Relaxed structures: ScPd7Ga2

Films of ScPd7Ga2 with (100) faces were cut to different thicknesses. Each has the bulk's composition, and bare surfaces. Indices refer to the conventional cell of the ordered crystal (I4/mmm). The in-plane lattice was held at the bulk's, and all atoms relaxed.

ScPd7Ga2 (I4/mmm), relaxed in PBEsol:
{"group": "I4/mmm", "cell": {"a": 4.019, "c": 19.494}, "sites": [["Ga", "4e", 0, 0, 0.3255], ["Pd", "2b", 0, 0, 0.5], ["Pd", "4d", 0, 0.5, 0.25], ["Pd", "8g", 0, 0.5, 0.0988], ["Sc", "2a", 0, 0, 0]]}

The (100) surface of ScPd7Ga2 (I4/mmm), 4.0 Å film, relaxed in r2SCAN:
20
Lattice="19.6221 0 0 0 4.0452 0 0 0 15.0097" pbc="T T F"
Ga 3.451 2.023 6.404
Ga 16.171 2.023 6.404
Pd 4.933 0 6.521
Pd 7.824 0 6.49
Pd 11.798 0 6.49
Pd 14.689 0 6.521
Pd 2.021 0 6.602
Pd 17.601 0 6.602
Pd 0 2.023 6.629
Sc 9.811 2.023 6.686
Sc 0 0 8.323
Pd 9.811 0 8.38
Pd 7.79 2.023 8.407
Pd 11.832 2.023 8.407
Pd 1.987 2.023 8.519
Pd 4.878 2.023 8.489
Pd 14.744 2.023 8.489
Pd 17.635 2.023 8.519
Ga 6.36 0 8.606
Ga 13.262 0 8.606

The (100) surface of ScPd7Ga2 (I4/mmm), 4.0 Å film, relaxed in PBEsol:
20
Lattice="19.4936 0 0 0 4.0194 0 0 0 15.0097" pbc="T T F"
Ga 3.418 2.01 6.39
Ga 16.075 2.01 6.39
Pd 4.896 0 6.538
Pd 7.744 0 6.485
Pd 11.75 0 6.485
Pd 14.598 0 6.538
Pd 1.99 0 6.64
Pd 17.504 0 6.64
Sc 9.747 2.01 6.632
Pd 0 2.01 6.687
Pd 9.747 0 8.323
Sc 0 0 8.378
Pd 7.757 2.01 8.37
Pd 11.736 2.01 8.37
Pd 2.003 2.01 8.525
Pd 4.851 2.01 8.471
Pd 14.643 2.01 8.471
Pd 17.491 2.01 8.525
Ga 6.329 0 8.619
Ga 13.165 0 8.619

The (100) surface of ScPd7Ga2 (I4/mmm), 6.0 Å film, relaxed in r2SCAN:
30
Lattice="19.6221 0 0 0 4.0452 0 0 0 17.0194" pbc="T T F"
Ga 3.415 2.023 6.442
Ga 16.207 2.023 6.442
Pd 1.953 0 6.546
Pd 4.896 0 6.493
Pd 7.898 0 6.513
Pd 11.724 0 6.513
Pd 14.726 0 6.493
Pd 17.669 0 6.546
Pd 0 2.023 6.558
Sc 9.811 2.023 6.681
Sc 0 0 8.51
Ga 6.335 0 8.51
Pd 9.811 0 8.51
Ga 13.287 0 8.51
Pd 1.958 2.023 8.51
Pd 4.881 2.023 8.51
Pd 7.817 2.023 8.51
Pd 11.805 2.023 8.51
Pd 14.741 2.023 8.51
Pd 17.664 2.023 8.51
Sc 9.811 2.023 10.339
Pd 1.953 0 10.473
Pd 4.896 0 10.527
Pd 7.898 0 10.506
Pd 11.724 0 10.506
Pd 14.726 0 10.527
Pd 17.669 0 10.473
Pd 0 2.023 10.461
Ga 3.415 2.023 10.578
Ga 16.207 2.023 10.578

The (100) surface of ScPd7Ga2 (I4/mmm), 6.0 Å film, relaxed in PBEsol:
30
Lattice="19.4936 0 0 0 4.0194 0 0 0 17.0194" pbc="T T F"
Ga 3.381 2.01 6.437
Ga 16.112 2.01 6.437
Pd 4.855 0 6.507
Pd 7.835 0 6.535
Pd 11.659 0 6.535
Pd 14.639 0 6.507
Pd 1.923 0 6.564
Pd 17.57 0 6.564
Pd 0 2.01 6.571
Sc 9.747 2.01 6.683
Sc 0 0 8.51
Ga 6.288 0 8.51
Pd 9.747 0 8.51
Ga 13.206 0 8.51
Pd 1.94 2.01 8.51
Pd 4.833 2.01 8.51
Pd 7.771 2.01 8.51
Pd 11.722 2.01 8.51
Pd 14.66 2.01 8.51
Pd 17.553 2.01 8.51
Sc 9.747 2.01 10.336
Pd 0 2.01 10.448
Pd 1.923 0 10.455
Pd 4.855 0 10.512
Pd 7.835 0 10.484
Pd 11.659 0 10.484
Pd 14.639 0 10.512
Pd 17.57 0 10.455
Ga 3.381 2.01 10.582
Ga 16.112 2.01 10.582

The (100) surface of ScPd7Ga2 (I4/mmm), 8.0 Å film, relaxed in r2SCAN:
40
Lattice="19.6221 0 0 0 4.0452 0 0 0 19.0291" pbc="T T F"
Ga 3.415 2.023 6.432
Ga 16.207 2.023 6.432
Pd 4.904 0 6.482
Pd 7.894 0 6.483
Pd 11.728 0 6.483
Pd 14.718 0 6.482
Pd 1.967 0 6.562
Pd 17.655 0 6.562
Pd 0 2.023 6.59
Sc 9.811 2.023 6.667
Sc 0 0 8.517
Ga 6.361 0 8.487
Pd 9.811 0 8.473
Ga 13.261 0 8.487
Pd 1.949 2.023 8.527
Pd 4.892 2.023 8.477
Pd 7.842 2.023 8.48
Pd 11.78 2.023 8.48
Pd 14.73 2.023 8.477
Pd 17.673 2.023 8.527
Pd 1.969 0 10.549
Pd 7.862 0 10.502
Pd 11.76 0 10.502
Pd 17.653 0 10.549
Ga 3.45 2.023 10.542
Sc 9.811 2.023 10.512
Ga 16.172 2.023 10.542
Pd 4.919 0 10.552
Pd 14.703 0 10.552
Pd 0 2.023 10.556
Sc 0 0 12.362
Pd 9.811 0 12.439
Pd 1.917 2.023 12.546
Pd 4.907 2.023 12.547
Pd 7.844 2.023 12.467
Pd 11.778 2.023 12.467
Pd 14.715 2.023 12.547
Pd 17.705 2.023 12.546
Ga 6.396 0 12.597
Ga 13.226 0 12.597

The (100) surface of ScPd7Ga2 (I4/mmm), 8.0 Å film, relaxed in PBEsol:
40
Lattice="19.4936 0 0 0 4.0194 0 0 0 19.0291" pbc="T T F"
Ga 3.385 2.01 6.429
Ga 16.109 2.01 6.429
Pd 4.874 0 6.499
Pd 7.827 0 6.516
Pd 11.667 0 6.516
Pd 14.619 0 6.499
Pd 1.942 0 6.586
Pd 17.551 0 6.586
Pd 0 2.01 6.608
Sc 9.747 2.01 6.676
Sc 0 0 8.532
Ga 6.317 0 8.506
Pd 9.747 0 8.476
Ga 13.176 0 8.506
Pd 1.932 2.01 8.526
Pd 4.854 2.01 8.474
Pd 7.796 2.01 8.49
Pd 11.697 2.01 8.49
Pd 14.64 2.01 8.474
Pd 17.562 2.01 8.526
Pd 1.95 0 10.539
Pd 7.815 0 10.503
Pd 11.679 0 10.503
Pd 17.543 0 10.539
Ga 3.43 2.01 10.523
Sc 9.747 2.01 10.497
Ga 16.064 2.01 10.523
Pd 4.893 0 10.555
Pd 14.601 0 10.555
Pd 0 2.01 10.553
Sc 0 0 12.353
Pd 9.747 0 12.421
Pd 7.805 2.01 12.443
Pd 11.689 2.01 12.443
Pd 1.92 2.01 12.513
Pd 4.872 2.01 12.53
Pd 14.621 2.01 12.53
Pd 17.573 2.01 12.513
Ga 6.362 0 12.6
Ga 13.132 0 12.6
